TaNbS8 (P422)

TaNbS8 was derived from TaNbTe8 (P422; itself made from TaTe4 by substitution) by replacing Te by S.

PBEsol: plane-wave DFT, gave the structure
PET-MAD-S 1.6: machine-learned potential, relaxed for itself

Computing times, on virtual CPUs of a shared Intel Xeon (Granite Rapids) server
Method | k-points | One run
PBEsol | 6×6×6 | 62 s on 1 CPU
PET-MAD-S 1.6 | n/a | under 1 s on 1 CPU
One run is the wall time to compute the 10-atom cell from scratch, at fixed geometry with those k-points, plus any analysis of its bands, orbitals and charges, which differs between methods.

The density of states is a broadened average over interpolated bands, and can be 20% or more from the value at the Fermi level itself. The formation energy's elemental references include the S8 molecule.

Property | PBEsol | PET-MAD-S 1.6
Formation energy (eV/atom) | −0.681 | −0.702
Volume per atom (Å³) | 18.19 | 18.81
Bulk modulus (GPa) | 74 | 66
Density of states at E_F (states/eV per atom) | 0.21 | n/a
Shear modulus (GPa) | 56 | 56
Highest phonon at Γ (cm⁻¹) | 385 | 397

It has no band gap in PBEsol, and the states at the Fermi level are mainly S p and Nb d.

At 0 K, PBEsol finds no imaginary vibration at the zone centre.

data_TaNbS8
_symmetry_space_group_name_H-M 'P422'
_symmetry_Int_Tables_number 89
_cell_length_a 5.465
_cell_length_b 5.465
_cell_length_c 6.089
_cell_angle_alpha 90
_cell_angle_beta 90
_cell_angle_gamma 90
loop_
_atom_site_label
_atom_site_fract_x
_atom_site_fract_y
_atom_site_fract_z
Nb1 0 0 0.5
S1 0.1296 0.3485 0.2492
Ta1 0 0 0